Relaxed structures: Ti3Si4C7

Hydrostatic pressure was applied to Ti3Si4C7. The atoms and the lattice relaxed at each pressure.

Ti3Si4C7 (R3m), relaxed in BEEF-vdW (VASP):
{"group": "R3m", "cell": {"a": 3.176, "c": 55.927}, "sites": [["C", "3a", 0, 0, 0.0367], ["C", "3a", 0, 0, 0.2222], ["C", "3a", 0, 0, 0.3183], ["C", "3a", 0, 0, 0.466], ["C", "3a", 0, 0, 0.6072], ["C", "3a", 0, 0, 0.7545], ["C", "3a", 0, 0, 0.8441], ["Si", "3a", 0, 0, 0.1884], ["Si", "3a", 0, 0, 0.2843], ["Si", "3a", 0, 0, 0.4315], ["Si", "3a", 0, 0, 0.8099], ["Ti", "3a", 0, 0, 0.5699], ["Ti", "3a", 0, 0, 0.717], ["Ti", "3a", 0, 0, 0.9999]]}

Ti3Si4C7 (R3m), at 1.5 GPa, relaxed in r2SCAN (VASP):
{"group": "R3m", "cell": {"a": 3.157, "c": 55.531}, "sites": [["C", "3a", 0, 0, 0.1559], ["C", "3a", 0, 0, 0.2455], ["C", "3a", 0, 0, 0.3928], ["C", "3a", 0, 0, 0.534], ["C", "3a", 0, 0, 0.6817], ["C", "3a", 0, 0, 0.7777], ["C", "3a", 0, 0, 0.9633], ["Si", "3a", 0, 0, 0.19], ["Si", "3a", 0, 0, 0.5685], ["Si", "3a", 0, 0, 0.7157], ["Si", "3a", 0, 0, 0.8116], ["Ti", "3a", 0, 0, 0.0002], ["Ti", "3a", 0, 0, 0.283], ["Ti", "3a", 0, 0, 0.4301]]}

Ti3Si4C7 (R3m), at 1.5 GPa, relaxed in PBEsol (VASP):
{"group": "R3m", "cell": {"a": 3.147, "c": 55.372}, "sites": [["C", "3a", 0, 0, 0.1559], ["C", "3a", 0, 0, 0.2458], ["C", "3a", 0, 0, 0.3928], ["C", "3a", 0, 0, 0.5342], ["C", "3a", 0, 0, 0.6815], ["C", "3a", 0, 0, 0.7775], ["C", "3a", 0, 0, 0.9633], ["Si", "3a", 0, 0, 0.1901], ["Si", "3a", 0, 0, 0.5687], ["Si", "3a", 0, 0, 0.7157], ["Si", "3a", 0, 0, 0.8115], ["Ti", "3a", 0, 0, 0.2831], ["Ti", "3a", 0, 0, 0.4299], ["Ti", "3a", 0, 0, 0]]}

Ti3Si4C7 (R3m), at 3 GPa, relaxed in r2SCAN (VASP):
{"group": "R3m", "cell": {"a": 3.149, "c": 55.402}, "sites": [["C", "3a", 0, 0, 0.1559], ["C", "3a", 0, 0, 0.2455], ["C", "3a", 0, 0, 0.3928], ["C", "3a", 0, 0, 0.534], ["C", "3a", 0, 0, 0.6817], ["C", "3a", 0, 0, 0.7778], ["C", "3a", 0, 0, 0.9633], ["Si", "3a", 0, 0, 0.1901], ["Si", "3a", 0, 0, 0.5685], ["Si", "3a", 0, 0, 0.7157], ["Si", "3a", 0, 0, 0.8116], ["Ti", "3a", 0, 0, 0.0002], ["Ti", "3a", 0, 0, 0.283], ["Ti", "3a", 0, 0, 0.4301]]}

Ti3Si4C7 (R3m), at 3 GPa, relaxed in PBEsol (VASP):
{"group": "R3m", "cell": {"a": 3.139, "c": 55.242}, "sites": [["C", "3a", 0, 0, 0.1559], ["C", "3a", 0, 0, 0.2458], ["C", "3a", 0, 0, 0.3928], ["C", "3a", 0, 0, 0.5342], ["C", "3a", 0, 0, 0.6815], ["C", "3a", 0, 0, 0.7776], ["C", "3a", 0, 0, 0.9633], ["Si", "3a", 0, 0, 0.1902], ["Si", "3a", 0, 0, 0.5687], ["Si", "3a", 0, 0, 0.7158], ["Si", "3a", 0, 0, 0.8115], ["Ti", "3a", 0, 0, 0.2831], ["Ti", "3a", 0, 0, 0.4299], ["Ti", "3a", 0, 0, 0]]}

Ti3Si4C7 (R3m), at 4.5 GPa, relaxed in r2SCAN (VASP):
{"group": "R3m", "cell": {"a": 3.142, "c": 55.277}, "sites": [["C", "3a", 0, 0, 0.1559], ["C", "3a", 0, 0, 0.2455], ["C", "3a", 0, 0, 0.3928], ["C", "3a", 0, 0, 0.534], ["C", "3a", 0, 0, 0.6817], ["C", "3a", 0, 0, 0.7778], ["C", "3a", 0, 0, 0.9633], ["Si", "3a", 0, 0, 0.1901], ["Si", "3a", 0, 0, 0.5685], ["Si", "3a", 0, 0, 0.7158], ["Si", "3a", 0, 0, 0.8116], ["Ti", "3a", 0, 0, 0.0002], ["Ti", "3a", 0, 0, 0.2829], ["Ti", "3a", 0, 0, 0.43]]}

Ti3Si4C7 (R3m), at 4.5 GPa, relaxed in PBEsol (VASP):
{"group": "R3m", "cell": {"a": 3.131, "c": 55.115}, "sites": [["C", "3a", 0, 0, 0.0367], ["C", "3a", 0, 0, 0.2224], ["C", "3a", 0, 0, 0.3185], ["C", "3a", 0, 0, 0.4658], ["C", "3a", 0, 0, 0.6072], ["C", "3a", 0, 0, 0.7543], ["C", "3a", 0, 0, 0.8441], ["Si", "3a", 0, 0, 0.1885], ["Si", "3a", 0, 0, 0.2842], ["Si", "3a", 0, 0, 0.4313], ["Si", "3a", 0, 0, 0.8098], ["Ti", "3a", 0, 0, 0], ["Ti", "3a", 0, 0, 0.5701], ["Ti", "3a", 0, 0, 0.717]]}

Ti3Si4C7 (R3m), at 4.5 GPa, relaxed in BEEF-vdW (VASP):
{"group": "R3m", "cell": {"a": 3.15, "c": 55.511}, "sites": [["C", "3a", 0, 0, 0.1559], ["C", "3a", 0, 0, 0.2455], ["C", "3a", 0, 0, 0.3928], ["C", "3a", 0, 0, 0.534], ["C", "3a", 0, 0, 0.6817], ["C", "3a", 0, 0, 0.7778], ["C", "3a", 0, 0, 0.9633], ["Si", "3a", 0, 0, 0.1901], ["Si", "3a", 0, 0, 0.5685], ["Si", "3a", 0, 0, 0.7158], ["Si", "3a", 0, 0, 0.8116], ["Ti", "3a", 0, 0, 0.0001], ["Ti", "3a", 0, 0, 0.2829], ["Ti", "3a", 0, 0, 0.43]]}
